Relaxed structures: Sc2GaN3

In Sc2GaN3, every Sc atom was replaced by Al or In. Each began in the structure of Sc2GaN3, and the atoms and the lattice relaxed within its symmetry.

Sc2GaN3 (P-3m1), relaxed in BLYP (VASP):
{"group": "P-3m1", "cell": {"a": 3.193, "c": 7.672}, "sites": [["Ga", "1a", 0, 0, 0], ["N", "1b", 0, 0, 0.5], ["N", "2d", "1/3", "2/3", 0.841], ["Sc", "2d", "1/3", "2/3", 0.3271]]}

Al2GaN3 (P-3m1), relaxed in BLYP (VASP):
{"group": "P-3m1", "cell": {"a": 2.952, "c": 7.241}, "sites": [["Al", "2d", "1/3", "2/3", 0.337], ["Ga", "1a", 0, 0, 0], ["N", "1b", 0, 0, 0.5], ["N", "2d", "1/3", "2/3", 0.8224]]}

Al2GaN3 (P-3m1), relaxed in PBE (CP2K):
{"group": "P-3m1", "cell": {"a": 2.929, "c": 7.184}, "sites": [["Al", "2d", "1/3", "2/3", 0.3368], ["Ga", "1a", 0, 0, 0], ["N", "1b", 0, 0, 0.5], ["N", "2d", "1/3", "2/3", 0.8231]]}

In2GaN3 (P-3m1), relaxed in BLYP (VASP):
{"group": "P-3m1", "cell": {"a": 3.28, "c": 8.059}, "sites": [["Ga", "1a", 0, 0, 0], ["In", "2d", "1/3", "2/3", 0.3263], ["N", "1b", 0, 0, 0.5], ["N", "2d", "1/3", "2/3", 0.851]]}

In2GaN3 (P-3m1), relaxed in PBE (CP2K):
{"group": "P-3m1", "cell": {"a": 3.243, "c": 7.97}, "sites": [["Ga", "1a", 0, 0, 0], ["In", "2d", "1/3", "2/3", 0.3259], ["N", "1b", 0, 0, 0.5], ["N", "2d", "1/3", "2/3", 0.8522]]}

In2GaN3 (P-3m1), held on the lattice of Sc2GaN3, relaxed in BLYP (VASP):
{"group": "P-3m1", "cell": {"a": 3.193, "c": 7.672}, "sites": [["Ga", "1a", 0, 0, 0], ["In", "2d", "1/3", "2/3", 0.3256], ["N", "1b", 0, 0, 0.5], ["N", "2d", "1/3", "2/3", 0.8519]]}

In2GaN3 (P-3m1), held on the lattice of Sc2GaN3, relaxed in PBE (CP2K):
{"group": "P-3m1", "cell": {"a": 3.161, "c": 7.585}, "sites": [["Ga", "1a", 0, 0, 0], ["In", "2d", "1/3", "2/3", 0.3252], ["N", "1b", 0, 0, 0.5], ["N", "2d", "1/3", "2/3", 0.8531]]}
